Relaxed structures: Zr3SSe5

Biaxial strain was applied to Zr3SSe5 in the (0001) plane. Positive strain is tensile. The atoms and the rest of the lattice relaxed, so that the only stress is the imposed one.

Zr3SSe5 (P3m1), relaxed in LDA (VASP):
{"group": "P3m1", "cell": {"a": 3.687, "c": 17.709}, "sites": [["S", "1a", 0, 0, 0.916], ["Se", "1a", 0, 0, 0.2426], ["Se", "1a", 0, 0, 0.5791], ["Se", "1c", "2/3", "1/3", 0.0855], ["Se", "1c", "2/3", "1/3", 0.4224], ["Se", "1c", "2/3", "1/3", 0.7588], ["Zr", "1b", "1/3", "2/3", 0.3325], ["Zr", "1b", "1/3", "2/3", 0.669], ["Zr", "1b", "1/3", "2/3", 0.994]]}

Zr3SSe5 (P3m1), -1% biaxial strain in the (0001) plane, relaxed in r2SCAN+D3(BJ) (our DFT code):
{"group": "P3m1", "cell": {"a": 3.731, "c": 18.432}, "sites": [["S", "1a", 0, 0, 0.9187], ["Se", "1a", 0, 0, 0.2463], ["Se", "1a", 0, 0, 0.5832], ["Se", "1c", "2/3", "1/3", 0.0815], ["Se", "1c", "2/3", "1/3", 0.4188], ["Se", "1c", "2/3", "1/3", 0.7557], ["Zr", "1b", "1/3", "2/3", 0.3325], ["Zr", "1b", "1/3", "2/3", 0.6695], ["Zr", "1b", "1/3", "2/3", 0.9939]]}

Zr3SSe5 (P3m1), -1% biaxial strain in the (0001) plane, relaxed in rVV10 (our DFT code):
{"group": "P3m1", "cell": {"a": 3.767, "c": 18.451}, "sites": [["S", "1a", 0, 0, 0.9177], ["Se", "1a", 0, 0, 0.2445], ["Se", "1a", 0, 0, 0.5818], ["Se", "1c", "2/3", "1/3", 0.0829], ["Se", "1c", "2/3", "1/3", 0.4203], ["Se", "1c", "2/3", "1/3", 0.7574], ["Zr", "1b", "1/3", "2/3", 0.3324], ["Zr", "1b", "1/3", "2/3", 0.6696], ["Zr", "1b", "1/3", "2/3", 0.9934]]}

Zr3SSe5 (P3m1), -1% biaxial strain in the (0001) plane, relaxed in LDA (VASP):
{"group": "P3m1", "cell": {"a": 3.65, "c": 17.771}, "sites": [["S", "1a", 0, 0, 0.9153], ["Se", "1a", 0, 0, 0.2417], ["Se", "1a", 0, 0, 0.5782], ["Se", "1c", "2/3", "1/3", 0.0863], ["Se", "1c", "2/3", "1/3", 0.4232], ["Se", "1c", "2/3", "1/3", 0.7596], ["Zr", "1b", "1/3", "2/3", 0.3324], ["Zr", "1b", "1/3", "2/3", 0.669], ["Zr", "1b", "1/3", "2/3", 0.9942]]}

Zr3SSe5 (P3m1), -1% biaxial strain in the (0001) plane, relaxed in HSE06+D3(BJ) (our DFT code):
{"group": "P3m1", "cell": {"a": 3.669, "c": 17.741}, "sites": [["S", "1a", 0, 0, 0.9153], ["Se", "1a", 0, 0, 0.2423], ["Se", "1a", 0, 0, 0.579], ["Se", "1c", "2/3", "1/3", 0.0856], ["Se", "1c", "2/3", "1/3", 0.4226], ["Se", "1c", "2/3", "1/3", 0.7593], ["Zr", "1b", "1/3", "2/3", 0.3325], ["Zr", "1b", "1/3", "2/3", 0.6692], ["Zr", "1b", "1/3", "2/3", 0.9941]]}

Zr3SSe5 (P3m1), +1% biaxial strain in the (0001) plane, relaxed in r2SCAN+D3(BJ) (our DFT code):
{"group": "P3m1", "cell": {"a": 3.806, "c": 18.264}, "sites": [["S", "1a", 0, 0, 0.92], ["Se", "1a", 0, 0, 0.2472], ["Se", "1a", 0, 0, 0.5843], ["Se", "1c", "2/3", "1/3", 0.0805], ["Se", "1c", "2/3", "1/3", 0.4177], ["Se", "1c", "2/3", "1/3", 0.7547], ["Zr", "1b", "1/3", "2/3", 0.3324], ["Zr", "1b", "1/3", "2/3", 0.6695], ["Zr", "1b", "1/3", "2/3", 0.9938]]}

Zr3SSe5 (P3m1), +1% biaxial strain in the (0001) plane, relaxed in rVV10 (our DFT code):
{"group": "P3m1", "cell": {"a": 3.843, "c": 18.254}, "sites": [["S", "1a", 0, 0, 0.9189], ["Se", "1a", 0, 0, 0.2453], ["Se", "1a", 0, 0, 0.5827], ["Se", "1c", "2/3", "1/3", 0.082], ["Se", "1c", "2/3", "1/3", 0.4193], ["Se", "1c", "2/3", "1/3", 0.7566], ["Zr", "1b", "1/3", "2/3", 0.3323], ["Zr", "1b", "1/3", "2/3", 0.6697], ["Zr", "1b", "1/3", "2/3", 0.9932]]}

Zr3SSe5 (P3m1), +1% biaxial strain in the (0001) plane, relaxed in LDA (VASP):
{"group": "P3m1", "cell": {"a": 3.724, "c": 17.653}, "sites": [["S", "1a", 0, 0, 0.917], ["Se", "1a", 0, 0, 0.2432], ["Se", "1a", 0, 0, 0.5799], ["Se", "1c", "2/3", "1/3", 0.0849], ["Se", "1c", "2/3", "1/3", 0.4215], ["Se", "1c", "2/3", "1/3", 0.7581], ["Zr", "1b", "1/3", "2/3", 0.3323], ["Zr", "1b", "1/3", "2/3", 0.669], ["Zr", "1b", "1/3", "2/3", 0.9941]]}

Zr3SSe5 (P3m1), +1% biaxial strain in the (0001) plane, relaxed in HSE06+D3(BJ) (our DFT code):
{"group": "P3m1", "cell": {"a": 3.743, "c": 17.601}, "sites": [["S", "1a", 0, 0, 0.9167], ["Se", "1a", 0, 0, 0.2434], ["Se", "1a", 0, 0, 0.5802], ["Se", "1c", "2/3", "1/3", 0.0843], ["Se", "1c", "2/3", "1/3", 0.4215], ["Se", "1c", "2/3", "1/3", 0.7583], ["Zr", "1b", "1/3", "2/3", 0.3324], ["Zr", "1b", "1/3", "2/3", 0.6693], ["Zr", "1b", "1/3", "2/3", 0.9939]]}

Zr3SSe5 (P3m1), +2% biaxial strain in the (0001) plane, relaxed in r2SCAN+D3(BJ) (our DFT code):
{"group": "P3m1", "cell": {"a": 3.844, "c": 18.175}, "sites": [["S", "1a", 0, 0, 0.9207], ["Se", "1a", 0, 0, 0.2477], ["Se", "1a", 0, 0, 0.5848], ["Se", "1c", "2/3", "1/3", 0.0799], ["Se", "1c", "2/3", "1/3", 0.4171], ["Se", "1c", "2/3", "1/3", 0.7542], ["Zr", "1b", "1/3", "2/3", 0.3324], ["Zr", "1b", "1/3", "2/3", 0.6695], ["Zr", "1b", "1/3", "2/3", 0.9937]]}

Zr3SSe5 (P3m1), +2% biaxial strain in the (0001) plane, relaxed in rVV10 (our DFT code):
{"group": "P3m1", "cell": {"a": 3.881, "c": 18.15}, "sites": [["S", "1a", 0, 0, 0.9195], ["Se", "1a", 0, 0, 0.2458], ["Se", "1a", 0, 0, 0.5832], ["Se", "1c", "2/3", "1/3", 0.0816], ["Se", "1c", "2/3", "1/3", 0.4188], ["Se", "1c", "2/3", "1/3", 0.7561], ["Zr", "1b", "1/3", "2/3", 0.3322], ["Zr", "1b", "1/3", "2/3", 0.6697], ["Zr", "1b", "1/3", "2/3", 0.9932]]}

Zr3SSe5 (P3m1), +2% biaxial strain in the (0001) plane, relaxed in LDA (VASP):
{"group": "P3m1", "cell": {"a": 3.761, "c": 17.591}, "sites": [["S", "1a", 0, 0, 0.9178], ["Se", "1a", 0, 0, 0.2438], ["Se", "1a", 0, 0, 0.5806], ["Se", "1c", "2/3", "1/3", 0.0842], ["Se", "1c", "2/3", "1/3", 0.4208], ["Se", "1c", "2/3", "1/3", 0.7575], ["Zr", "1b", "1/3", "2/3", 0.3323], ["Zr", "1b", "1/3", "2/3", 0.6691], ["Zr", "1b", "1/3", "2/3", 0.994]]}

Zr3SSe5 (P3m1), +2% biaxial strain in the (0001) plane, relaxed in HSE06+D3(BJ) (our DFT code):
{"group": "P3m1", "cell": {"a": 3.78, "c": 17.521}, "sites": [["S", "1a", 0, 0, 0.9173], ["Se", "1a", 0, 0, 0.2439], ["Se", "1a", 0, 0, 0.5808], ["Se", "1c", "2/3", "1/3", 0.0838], ["Se", "1c", "2/3", "1/3", 0.4209], ["Se", "1c", "2/3", "1/3", 0.7578], ["Zr", "1b", "1/3", "2/3", 0.3324], ["Zr", "1b", "1/3", "2/3", 0.6693], ["Zr", "1b", "1/3", "2/3", 0.9938]]}

Zr3SSe5 (P3m1), +2% biaxial strain in the (0001) plane, other dimensions held, relaxed in r2SCAN+D3(BJ) (our DFT code):
{"group": "P3m1", "cell": {"a": 3.844, "c": 18.338}, "sites": [["S", "1a", 0, 0, 0.9213], ["Se", "1a", 0, 0, 0.2484], ["Se", "1a", 0, 0, 0.5854], ["Se", "1c", "2/3", "1/3", 0.0793], ["Se", "1c", "2/3", "1/3", 0.4165], ["Se", "1c", "2/3", "1/3", 0.7535], ["Zr", "1b", "1/3", "2/3", 0.3324], ["Zr", "1b", "1/3", "2/3", 0.6694], ["Zr", "1b", "1/3", "2/3", 0.9937]]}

Zr3SSe5 (P3m1), +2% biaxial strain in the (0001) plane, other dimensions held, relaxed in rVV10 (our DFT code):
{"group": "P3m1", "cell": {"a": 3.881, "c": 18.354}, "sites": [["S", "1a", 0, 0, 0.9203], ["Se", "1a", 0, 0, 0.2466], ["Se", "1a", 0, 0, 0.5839], ["Se", "1c", "2/3", "1/3", 0.0808], ["Se", "1c", "2/3", "1/3", 0.418], ["Se", "1c", "2/3", "1/3", 0.7553], ["Zr", "1b", "1/3", "2/3", 0.3323], ["Zr", "1b", "1/3", "2/3", 0.6696], ["Zr", "1b", "1/3", "2/3", 0.9932]]}

Zr3SSe5 (P3m1), +2% biaxial strain in the (0001) plane, other dimensions held, relaxed in LDA (VASP):
{"group": "P3m1", "cell": {"a": 3.761, "c": 17.707}, "sites": [["S", "1a", 0, 0, 0.9183], ["Se", "1a", 0, 0, 0.2444], ["Se", "1a", 0, 0, 0.581], ["Se", "1c", "2/3", "1/3", 0.0838], ["Se", "1c", "2/3", "1/3", 0.4203], ["Se", "1c", "2/3", "1/3", 0.7569], ["Zr", "1b", "1/3", "2/3", 0.3323], ["Zr", "1b", "1/3", "2/3", 0.669], ["Zr", "1b", "1/3", "2/3", 0.994]]}

Zr3SSe5 (P3m1), +2% biaxial strain in the (0001) plane, other dimensions held, relaxed in HSE06+D3(BJ) (our DFT code):
{"group": "P3m1", "cell": {"a": 3.78, "c": 17.677}, "sites": [["S", "1a", 0, 0, 0.9179], ["Se", "1a", 0, 0, 0.2446], ["Se", "1a", 0, 0, 0.5813], ["Se", "1c", "2/3", "1/3", 0.0832], ["Se", "1c", "2/3", "1/3", 0.4204], ["Se", "1c", "2/3", "1/3", 0.7571], ["Zr", "1b", "1/3", "2/3", 0.3324], ["Zr", "1b", "1/3", "2/3", 0.6692], ["Zr", "1b", "1/3", "2/3", 0.9939]]}
